Crystal record: NaMgYI6 (P312)

NaMgYI6 was built from KMgBiI6 (P312) by replacing K by Na, then replacing Bi by Y.

How was it computed?
VASP relaxed the cell in PBEsol, with PBE PAW potentials (Na_pv, Mg, Y_sv, I), a 450 eV cutoff, Gaussian smearing of 0.02 eV. That geometry also served for the hybrid HSE06 (VASP). A copy was also relaxed with the machine-learned potential SevenNet-l3i5+D3(BJ).

Computing times, on virtual CPUs of a shared Intel Xeon server
Method | k-points | One run
PBEsol (VASP) | 4×4×4 | 2 min on 1 CPU
MN15-L (VASP) | 4×4×4 | 18 min on 2 CPUs
HSE06 (VASP) | 2×2×2 | 2.1 min on 4 CPUs
DD-r2SCANH (VASP) | 2×2×2 | 2.1 min on 4 CPUs
SevenNet-l3i5+D3(BJ) | n/a | under 1 s on 1 CPU
One run is the wall time to compute the 9-atom cell from scratch, at fixed geometry with those k-points, plus any analysis of its bands, orbitals and charges, which differs between methods. One run of DD-r2SCANH (VASP) leaves out the run for its permittivity.

Spin-orbit coupling is left out of the properties listed below, though the crystal holds I. The formation energy's elemental references include the I2 molecule.

Where are the atoms?
The crystal is trigonal (P312). Its primitive cell in fractional coordinates:
a, b, c = 7.473, 7.473, 7.044 Å; α, β, γ = 90°, 90°, 120°
Mg 0.6667 0.3333 0.5
Na 0 0 0
I 0.3596 0.0092 0.2583
I 0.9908 0.3504 0.2583
I 0.6496 0.6404 0.2583
I 0.9908 0.6404 0.7417
I 0.6496 0.0092 0.7417
I 0.3596 0.3504 0.7417
Y 0.3333 0.6667 0.5

Na has 6 I at 3.22 Å; Y has 6 I at 3.00 Å; Mg has 6 I at 2.91 Å.

What is known of its stability?
At 0 K, PBEsol finds no imaginary vibration at the zone centre.

What does the calculation predict?
Property | Method and value
Band gap (eV) | PBEsol gives 2.87, HSE06 gives 3.97
Formation energy (eV/atom) | PBEsol gives −1.445, SevenNet-l3i5+D3(BJ) gives −1.537
Volume per atom (Å³) | PBEsol gives 37.85, SevenNet-l3i5+D3(BJ) gives 37.28
Mean static permittivity | PBEsol gives 8.6
Bulk modulus (GPa) | PBEsol gives 15, SevenNet-l3i5+D3(BJ) gives 21
Harmonic-mean electron mass (m_e) | PBEsol gives 0.625

In PBEsol the gap is direct; the valence edge is mainly I p; the conduction edge is mainly Y d.